Relaxed structures: V3CoNi2

Films of V3CoNi2 were cut with (110) or (101) faces. Each has the bulk's composition, and bare surfaces. Indices refer to the conventional cell of the ordered crystal (P4/mmm). On the tetragonal axes of the simpler crystal in which Co and Ni aren't told apart, (110) is of the type {110} and (101) is of the type {301}. The in-plane lattice was held at the bulk's, and all atoms relaxed.

The (110) surface of V3CoNi2 (P4/mmm), 8.9 Å film, relaxed in r2SCAN:
30
Lattice="10.9086 0 0 0 3.5605 0 0 0 20.0928" pbc="T T F"
Co 5.454 0 6.546
V 3.876 1.78 6.489
V 7.032 1.78 6.489
Ni 1.845 0 6.612
Ni 9.064 0 6.612
V 0 1.78 6.557
V 0 0 8.226
V 3.659 0 8.253
V 7.25 0 8.253
Ni 1.835 1.78 8.262
Co 5.454 1.78 8.258
Ni 9.074 1.78 8.262
Ni 1.821 0 10.046
Co 5.454 0 10.046
Ni 9.087 0 10.046
V 0 1.78 10.046
V 3.688 1.78 10.046
V 7.22 1.78 10.046
V 3.659 0 11.84
V 7.25 0 11.84
Ni 1.835 1.78 11.831
Co 5.454 1.78 11.835
Ni 9.074 1.78 11.831
V 0 0 11.867
Ni 1.845 0 13.481
Co 5.454 0 13.547
Ni 9.064 0 13.481
V 0 1.78 13.536
V 3.876 1.78 13.604
V 7.032 1.78 13.604

The (110) surface of V3CoNi2 (P4/mmm), 8.9 Å film, relaxed in PBEsol:
30
Lattice="10.8499 0 0 0 3.5464 0 0 0 20.0928" pbc="T T F"
V 3.832 1.773 6.523
V 7.017 1.773 6.523
Ni 1.835 0 6.617
Co 5.425 0 6.565
Ni 9.015 0 6.617
V 0 1.773 6.563
V 0 0 8.228
V 3.635 0 8.26
V 7.215 0 8.26
Ni 1.824 1.773 8.267
Co 5.425 1.773 8.273
Ni 9.026 1.773 8.267
Ni 1.812 0 10.046
Co 5.425 0 10.046
Ni 9.038 0 10.046
V 0 1.773 10.046
V 3.667 1.773 10.046
V 7.183 1.773 10.046
V 3.635 0 11.833
V 7.215 0 11.833
Ni 1.824 1.773 11.826
Co 5.425 1.773 11.82
Ni 9.026 1.773 11.826
V 0 0 11.865
Ni 1.835 0 13.476
Co 5.425 0 13.528
Ni 9.015 0 13.476
V 0 1.773 13.529
V 3.832 1.773 13.57
V 7.017 1.773 13.57

The (101) surface of V3CoNi2 (P4/mmm), 9.8 Å film, relaxed in r2SCAN:
24
Lattice="11.1954 0 0 0 2.5177 0 0 0 21.9884" pbc="T T F"
V 6.983 0 6.637
Ni 1.525 1.259 6.614
Co 5.037 1.259 7.318
V 10.707 0 7.436
V 3.088 0 8.038
Ni 8.607 1.259 8.069
V 6.48 0 8.891
Ni 1.004 1.259 9.011
Co 4.387 1.259 9.728
V 10.056 0 9.779
Ni 7.971 1.259 10.578
V 2.497 0 10.696
V 5.859 0 11.292
Ni 0.385 1.259 11.41
V 9.496 0 12.21
Co 3.97 1.259 12.26
Ni 7.353 1.259 12.978
V 1.877 0 13.097
Ni 10.945 1.259 13.919
V 5.269 0 13.951
V 8.845 0 14.552
Co 3.32 1.259 14.67
V 1.374 0 15.351
Ni 6.832 1.259 15.374

The (101) surface of V3CoNi2 (P4/mmm), 9.8 Å film, relaxed in PBEsol:
24
Lattice="11.136 0 0 0 2.5077 0 0 0 21.9884" pbc="T T F"
V 6.95 0 6.646
Ni 1.521 1.254 6.629
Co 5.022 1.254 7.334
V 10.651 0 7.437
V 3.07 0 8.054
Ni 8.563 1.254 8.082
V 6.447 0 8.911
Ni 0.991 1.254 9.016
Co 4.364 1.254 9.736
V 10.006 0 9.786
Ni 7.934 1.254 10.578
V 2.477 0 10.697
V 5.836 0 11.292
Ni 0.378 1.254 11.411
V 9.443 0 12.202
Co 3.948 1.254 12.253
Ni 7.321 1.254 12.973
V 1.865 0 13.077
V 5.243 0 13.934
Ni 10.886 1.254 13.906
V 8.797 0 14.551
Co 3.291 1.254 14.655
V 1.362 0 15.343
Ni 6.792 1.254 15.36
